Relaxed structures: AuCd3

Biaxial strain was applied to AuCd3 in the (001) plane. Positive strain is tensile. The atoms and the rest of the lattice relaxed, so that the only stress is the imposed one.

AuCd3 (Pm-3m), -1.6% biaxial strain in the (001) plane, relaxed in PBEsol (VASP):
{"group": "P4/mmm", "cell": {"a": 4.181, "c": 4.343}, "sites": [["Au", "1a", 0, 0, 0], ["Cd", "1c", 0.5, 0.5, 0], ["Cd", "2e", 0, 0.5, 0.5]]}

AuCd3 (Pm-3m), -0.8% biaxial strain in the (001) plane, relaxed in PBEsol (VASP):
{"group": "P4/mmm", "cell": {"a": 4.215, "c": 4.299}, "sites": [["Au", "1a", 0, 0, 0], ["Cd", "1c", 0.5, 0.5, 0], ["Cd", "2e", 0, 0.5, 0.5]]}

AuCd3 (Pm-3m), +0.8% biaxial strain in the (001) plane, relaxed in PBEsol (VASP):
{"group": "P4/mmm", "cell": {"a": 4.283, "c": 4.19}, "sites": [["Au", "1a", 0, 0, 0], ["Cd", "1c", 0.5, 0.5, 0], ["Cd", "2e", 0, 0.5, 0.5]]}

AuCd3 (Pm-3m), +1.6% biaxial strain in the (001) plane, relaxed in PBEsol (VASP):
{"group": "P4/mmm", "cell": {"a": 4.317, "c": 4.14}, "sites": [["Au", "1a", 0, 0, 0], ["Cd", "1c", 0.5, 0.5, 0], ["Cd", "2e", 0, 0.5, 0.5]]}

AuCd3 (Pm-3m), +1.6% biaxial strain in the (001) plane, other dimensions held, relaxed in PBEsol (VASP):
{"group": "P4/mmm", "cell": {"a": 4.317, "c": 4.249}, "sites": [["Au", "1a", 0, 0, 0], ["Cd", "1c", 0.5, 0.5, 0], ["Cd", "2e", 0, 0.5, 0.5]]}
